Computed properties of CdSc2S4 (P1)

This crystal was modelled from CdAl2S4 (I-4) by replacing Al by Sc, then rearranging the Sc and Cd atoms into a pattern of space group P1.

How was it computed?
We optimised the atoms and lattice with plane-wave LDA in VASP. We then ran the hybrid HSE06 (VASP) on the result.

Computing times, on virtual CPUs of a shared server
Method | k-points | One run
LDA (VASP) | 4×4×3 | 3.1 min on 6 CPUs
HSE06 (VASP) | 2×2×2 | 6 min on 12 CPUs
One run is the wall time to compute the 14-atom cell from scratch, at fixed geometry with those k-points, plus any analysis of its bands, orbitals and charges, which differs between methods.

The formation energy's elemental references include the S8 molecule.

Where are the atoms?
The crystal is triclinic (P1). Its primitive cell in extended XYZ format, in Å:
14
Lattice="-2.8217 -2.8046 -5.6053 -2.731 -2.7263 5.5208 -5.5504 5.5286 -0.0061" pbc="T T T"
Sc -2.846 -0.039 -2.817
Sc -8.315 2.753 -0.066
Sc -5.613 -0.038 -5.591
Sc -0.042 -0.035 -0.015
Cd -8.268 0.025 -2.831
Cd -5.505 0.095 -0.027
S -4.212 -1.504 -1.515
S -6.989 1.34 4.115
S -6.853 1.561 -1.5
S -4.123 -1.343 4.054
S -1.49 -1.32 1.389
S -7.009 -1.368 1.385
S -9.718 1.309 1.343
S -3.962 1.313 1.484

What does the calculation predict?
Property | Method and value
Band gap (eV) | LDA gives 2.08, HSE06 gives 3.20
Formation energy (eV/atom) | LDA gives −1.377
Volume per atom (Å³) | LDA gives 24.39

In LDA the gap is nearly direct in this ordered cell; the valence edge is mainly S p; the conduction edge is mainly Sc d. The machine-learned potential MACE-MPA-0 disagrees on the volume per atom, giving 27.29 Å³.

What has been measured?
A sample of this composition has been made, with a cell that fits Fd-3m (quoted by Brik et al., 2014).

What is known of its stability?
At 0 K, the machine-learned potential MACE-MPA-0 finds no imaginary vibration at the zone centre. In LDA another ordering, of space group Ama2, lies 114 meV/atom lower.